Relaxed structures: BaAg2BSe4

Films of BaAg2BSe4 with (100) faces were cut to different thicknesses. Each has the bulk's composition, and bare surfaces. Indices refer to the conventional cell of the ordered crystal (I-42m). The in-plane lattice was held at the bulk's, and all atoms relaxed.

BaAg2BSe4 (I-42m), relaxed in PBEsol:
{"group": "I-42m", "cell": {"a": 6.791, "c": 7.817}, "sites": [["Ag", "4d", 0, 0.5, 0.25], ["B", "2b", 0, 0, 0.5], ["Ba", "2a", 0, 0, 0], ["Se", "8i", 0.1802, 0.1802, 0.3591]]}

The (100) surface of BaAg2BSe4 (I-42m), 6.8 Å film, relaxed in r2SCAN:
16
Lattice="6.8725 0 0 0 7.9846 0 0 0 18.8438" pbc="T T F"
Se 4.627 1.126 6.436
Se 2.246 6.859 6.436
Ba 3.436 3.992 7.607
B 3.436 0 7.667
Ag 6.707 1.372 7.87
Ag 0.165 6.612 7.87
Se 2.179 1.139 8.921
Se 4.693 6.846 8.921
Se 5.616 2.854 9.922
Se 1.257 5.131 9.922
Ag 3.271 2.62 10.974
Ag 3.601 5.364 10.974
Ba 0 0 11.237
B 0 3.992 11.176
Se 1.191 2.866 12.408
Se 5.682 5.118 12.408

The (100) surface of BaAg2BSe4 (I-42m), 6.8 Å film, relaxed in PBEsol:
16
Lattice="6.7914 0 0 0 7.8169 0 0 0 18.8438" pbc="T T F"
Se 4.582 1.106 6.439
Se 2.21 6.711 6.439
Ba 3.396 3.908 7.625
B 3.396 0 7.674
Ag 6.607 1.358 7.908
Ag 0.184 6.459 7.908
Se 2.141 1.114 8.93
Se 4.651 6.703 8.93
Se 5.536 2.794 9.914
Se 1.255 5.022 9.914
Ag 3.211 2.551 10.936
Ag 3.58 5.266 10.936
Ba 0 0 11.219
B 0 3.908 11.17
Se 1.186 2.803 12.405
Se 5.605 5.014 12.405

The (100) surface of BaAg2BSe4 (I-42m), 10.2 Å film, relaxed in r2SCAN:
24
Lattice="6.8725 0 0 0 7.9846 0 0 0 22.2395" pbc="T T F"
Se 4.645 1.115 6.426
Se 2.228 6.869 6.426
B 3.436 0 7.649
Ba 3.436 3.992 7.645
Ag 6.74 1.385 7.829
Ag 0.133 6.6 7.829
Se 2.215 1.183 8.89
Se 4.658 6.802 8.89
Se 5.644 2.886 9.872
Se 1.228 5.099 9.872
Ba 0 0 11.12
Ag 3.436 2.206 11.12
B 0 3.992 11.12
Ag 3.436 5.779 11.12
Se 1.228 2.886 12.367
Se 5.644 5.099 12.367
Se 4.658 1.183 13.349
Se 2.215 6.802 13.349
Ag 0.133 1.385 14.411
Ag 6.74 6.6 14.411
B 3.436 0 14.591
Ba 3.436 3.992 14.594
Se 2.228 1.115 15.813
Se 4.645 6.869 15.813

The (100) surface of BaAg2BSe4 (I-42m), 10.2 Å film, relaxed in PBEsol:
24
Lattice="6.7914 0 0 0 7.8169 0 0 0 22.2395" pbc="T T F"
Se 4.606 1.084 6.466
Se 2.185 6.733 6.466
B 3.396 0 7.698
Ba 3.396 3.908 7.671
Ag 6.659 1.369 7.884
Ag 0.132 6.448 7.884
Se 2.185 1.173 8.937
Se 4.606 6.644 8.937
Se 5.567 2.828 9.869
Se 1.225 4.989 9.869
Ba 0 0 11.12
Ag 3.396 2.21 11.12
B 0 3.908 11.12
Ag 3.396 5.607 11.12
Se 1.225 2.828 12.371
Se 5.567 4.989 12.371
Se 4.606 1.173 13.303
Se 2.185 6.644 13.303
Ag 0.132 1.369 14.355
Ag 6.659 6.448 14.355
B 3.396 0 14.541
Ba 3.396 3.908 14.568
Se 2.185 1.084 15.774
Se 4.606 6.733 15.774

The (100) surface of BaAg2BSe4 (I-42m), 13.6 Å film, relaxed in r2SCAN:
32
Lattice="6.8725 0 0 0 7.9846 0 0 0 25.6352" pbc="T T F"
Se 4.636 1.13 6.397
Se 2.236 6.855 6.397
B 3.436 0 7.612
Ba 3.436 3.992 7.634
Ag 6.712 1.382 7.831
Ag 0.16 6.602 7.831
Se 2.202 1.166 8.855
Se 4.671 6.819 8.855
Se 5.627 2.891 9.862
Se 1.245 5.093 9.862
Ag 3.424 2.043 11.083
B 0 3.992 11.095
Ag 3.448 5.941 11.083
Ba 0 0 11.169
Se 1.209 2.863 12.332
Se 5.664 5.121 12.332
Se 4.645 1.129 13.303
Se 2.228 6.855 13.303
B 3.436 0 14.54
Ba 3.436 3.992 14.466
Ag 6.86 1.949 14.552
Ag 0.012 6.035 14.552
Se 2.191 1.101 15.773
Se 4.682 6.884 15.773
Se 5.638 2.826 16.78
Se 1.234 5.158 16.78
Ag 3.276 2.61 17.804
Ag 3.596 5.375 17.804
Ba 0 0 18.001
B 0 3.992 18.023
Se 1.2 2.862 19.238
Se 5.672 5.122 19.238

The (100) surface of BaAg2BSe4 (I-42m), 13.6 Å film, relaxed in PBEsol:
32
Lattice="6.7914 0 0 0 7.8169 0 0 0 25.6352" pbc="T T F"
Se 4.593 1.111 6.448
Se 2.198 6.706 6.448
B 3.396 0 7.665
Ba 3.396 3.908 7.685
Ag 6.615 1.368 7.915
Ag 0.176 6.449 7.915
Se 2.166 1.148 8.909
Se 4.625 6.669 8.909
Se 5.54 2.838 9.892
Se 1.252 4.979 9.892
Ag 3.375 1.981 11.101
B 0 3.908 11.122
Ag 3.416 5.836 11.101
Ba 0 0 11.184
Se 1.205 2.798 12.359
Se 5.586 5.019 12.359
Se 4.601 1.111 13.276
Se 2.191 6.706 13.276
B 3.396 0 14.513
Ag 6.771 1.927 14.534
Ba 3.396 3.908 14.451
Ag 0.02 5.89 14.534
Se 2.144 1.07 15.744
Se 4.647 6.746 15.744
Se 5.562 2.76 16.727
Se 1.229 5.057 16.727
Ag 3.22 2.54 17.72
Ag 3.572 5.277 17.72
Ba 0 0 17.95
B 0 3.908 17.97
Se 1.198 2.797 19.187
Se 5.594 5.02 19.187

The (100) surface of BaAg2BSe4 (I-42m), 17.0 Å film, relaxed in r2SCAN:
40
Lattice="6.8725 0 0 0 7.9846 0 0 0 29.0309" pbc="T T F"
Se 4.637 1.127 6.381
Se 2.236 6.857 6.381
B 3.436 0 7.6
Ba 3.436 3.992 7.62
Ag 6.716 1.377 7.812
Ag 0.157 6.608 7.812
Se 2.203 1.166 8.842
Se 4.669 6.818 8.842
Se 5.633 2.881 9.832
Se 1.239 5.104 9.832
Ag 3.44 2.022 11.07
B 0 3.992 11.061
Ag 3.433 5.963 11.07
Ba 0 0 11.16
Se 1.225 2.882 12.297
Se 5.648 5.103 12.297
Se 4.658 1.13 13.293
Se 2.214 6.855 13.293
B 3.436 0 14.515
Ag 0 2.075 14.515
Ba 3.436 3.992 14.515
Ag 0 5.91 14.515
Se 2.214 1.13 15.738
Se 4.658 6.855 15.738
Se 5.648 2.882 16.734
Se 1.225 5.103 16.734
Ba 0 0 17.871
Ag 3.433 2.022 17.961
B 0 3.992 17.97
Ag 3.44 5.963 17.961
Se 1.239 2.881 19.199
Se 5.633 5.104 19.199
Se 4.669 1.166 20.189
Se 2.203 6.818 20.189
Ag 0.157 1.377 21.219
Ag 6.716 6.608 21.219
B 3.436 0 21.431
Ba 3.436 3.992 21.411
Se 2.236 1.127 22.649
Se 4.637 6.857 22.649

The (100) surface of BaAg2BSe4 (I-42m), 17.0 Å film, relaxed in PBEsol:
40
Lattice="6.7914 0 0 0 7.8169 0 0 0 29.0309" pbc="T T F"
Se 4.594 1.108 6.45
Se 2.198 6.709 6.45
B 3.396 0 7.671
Ba 3.396 3.908 7.686
Ag 6.623 1.363 7.908
Ag 0.169 6.454 7.908
Se 2.169 1.149 8.914
Se 4.622 6.668 8.914
Se 5.547 2.827 9.879
Se 1.245 4.99 9.879
Ag 3.393 1.978 11.109
B 0 3.908 11.107
Ag 3.399 5.839 11.109
Ba 0 0 11.189
Se 1.222 2.816 12.342
Se 5.57 5.001 12.342
Se 4.615 1.107 13.291
Se 2.176 6.71 13.291
B 3.396 0 14.515
Ag 0 2.012 14.515
Ba 3.396 3.908 14.515
Ag 0 5.805 14.515
Se 2.176 1.107 15.739
Se 4.615 6.71 15.739
Se 5.57 2.816 16.689
Se 1.222 5.001 16.689
Ba 0 0 17.842
Ag 3.399 1.978 17.922
B 0 3.908 17.924
Ag 3.393 5.839 17.922
Se 1.245 2.827 19.152
Se 5.547 4.99 19.152
Se 4.622 1.149 20.117
Se 2.169 6.668 20.117
Ag 0.169 1.363 21.123
Ag 6.623 6.454 21.123
Ba 3.396 3.908 21.344
B 3.396 0 21.36
Se 2.198 1.108 22.58
Se 4.594 6.709 22.58
